Relaxed structures: TiHfCN

In TiHfCN, every Ti atom was replaced by V, Zr, Mo or W. Each began in the structure of TiHfCN, and the atoms and the lattice relaxed within its symmetry.

WHfCN (P4/mmm), held on the lattice of TiHfCN, relaxed in PBEsol (VASP):
{"group": "P4/mmm", "cell": {"a": 3.153, "c": 4.365}, "sites": [["C", "1c", 0.5, 0.5, 0], ["Hf", "1a", 0, 0, 0], ["N", "1b", 0, 0, 0.5], ["W", "1d", 0.5, 0.5, 0.5]]}
